Relaxed structures: Nb2S3Se

In Nb2S3Se, one Nb atom in 8 (next to 6 S) was replaced by Fe or Ta. All runs used one cell of 24 atoms, in which the atoms and the lattice relaxed.

Fe substituting for Nb (next to 6 S) in Nb2S3Se (P3m1), 1 in 8, relaxed in PBE+D3(BJ) (VASP) (doubtful):
{"group": "P3m1", "cell": {"a": 6.594, "c": 12.035}, "sites": [["Fe", "1a", 0, 0, 0.7526], ["Nb", "1b", "1/3", "2/3", 0.2409], ["Nb", "3d", 0.0014, 0.5007, 0.7534], ["Nb", "3d", 0.3345, 0.1672, 0.2406], ["S", "1a", 0, 0, 0.1135], ["S", "1b", "1/3", "2/3", 0.6235], ["S", "1b", "1/3", "2/3", 0.8834], ["S", "3d", 0.3152, 0.1576, 0.8768], ["S", "3d", 0.3166, 0.1583, 0.6297], ["S", "3d", 0.5001, 0.0001, 0.1129], ["Se", "1a", 0, 0, 0.3859], ["Se", "3d", 0.5002, 0.0004, 0.3867]]}

Ta substituting for Nb (next to 6 S) in Nb2S3Se (P3m1), 1 in 8, relaxed in PBE+D3(BJ) (VASP):
{"group": "P3m1", "cell": {"a": 6.663, "c": 12.11}, "sites": [["Nb", "1b", "1/3", "2/3", 0.2398], ["Nb", "3d", 0.0064, 0.5032, 0.754], ["Nb", "3d", 0.3347, 0.1673, 0.2396], ["S", "1a", 0, 0, 0.1149], ["S", "1b", "1/3", "2/3", 0.6235], ["S", "1b", "1/3", "2/3", 0.8843], ["S", "3d", 0.0004, 0.5002, 0.1142], ["S", "3d", 0.3335, 0.1667, 0.6264], ["S", "3d", 0.3337, 0.1669, 0.8814], ["Se", "1a", 0, 0, 0.3835], ["Se", "3d", 0.5, 0.0001, 0.3842], ["Ta", "1a", 0, 0, 0.7542]]}
